Relaxed structures: FeCo2Pt

In FeCo2Pt, every Co atom was replaced by Mn, Ni or Pd. Each began in the structure of FeCo2Pt, and the atoms and the lattice relaxed within its symmetry.

FePd2Pt (Pmmm), held on the lattice of FeCo2Pt, spin-polarized, relaxed in PBEsol (VASP):
{"group": "Pmmm", "cell": {"a": 2.608, "b": 3.522, "c": 5.192}, "sites": [["Fe", "1a", 0, 0, 0], ["Pd", "2t", 0.5, 0.5, 0.2386], ["Pt", "1c", 0, 0, 0.5]]}
